Relaxed structures: Sn4S7Se

In Sn4S7Se, one S atom in 21 (site 7 of 7) was replaced by Cl or As. All runs used one cell of 36 atoms, in which the atoms and the lattice relaxed.

Cl substituting for S (site 7 of 7) in Sn4S7Se (P3m1), 1 in 21, relaxed in PBE+D3(BJ) (VASP):
{"group": "P31m", "cell": {"a": 6.411, "c": 23.392}, "sites": [["Cl", "1a", 0, 0, 0.8123], ["S", "1a", 0, 0, 0.0698], ["S", "1a", 0, 0, 0.3149], ["S", "1a", 0, 0, 0.5603], ["S", "2b", "1/3", "2/3", 0.0697], ["S", "2b", "1/3", "2/3", 0.3149], ["S", "2b", "1/3", "2/3", 0.561], ["S", "2b", "1/3", "2/3", 0.81], ["S", "3c", 0, 0.3182, 0.682], ["S", "3c", 0, 0.3333, 0.1896], ["S", "3c", 0, 0.3335, 0.4353], ["Se", "3c", 0, 0.3334, 0.9369], ["Sn", "3c", 0, 0.6478, 0.7432], ["Sn", "3c", 0, 0.6664, 0.4979], ["Sn", "3c", 0, 0.6666, 0.2522], ["Sn", "3c", 0, 0.6667, 0.0068]]}

As substituting for S (site 7 of 7) in Sn4S7Se (P3m1), 1 in 21, relaxed in PBE+D3(BJ) (VASP):
{"group": "P31m", "cell": {"a": 6.44, "c": 22.647}, "sites": [["As", "1a", 0, 0, 0.8228], ["S", "1a", 0, 0, 0.0633], ["S", "1a", 0, 0, 0.3145], ["S", "1a", 0, 0, 0.5666], ["S", "2b", "1/3", "2/3", 0.0625], ["S", "2b", "1/3", "2/3", 0.3145], ["S", "2b", "1/3", "2/3", 0.5668], ["S", "2b", "1/3", "2/3", 0.816], ["S", "3c", 0, 0.3333, 0.4377], ["S", "3c", 0, 0.3336, 0.1855], ["S", "3c", 0, 0.3367, 0.6867], ["Se", "3c", 0, 0.3317, 0.9253], ["Sn", "3c", 0, 0.6621, 0.752], ["Sn", "3c", 0, 0.6666, 0.2501], ["Sn", "3c", 0, 0.6668, 0.5023], ["Sn", "3c", 0, 0.6688, 0.998]]}
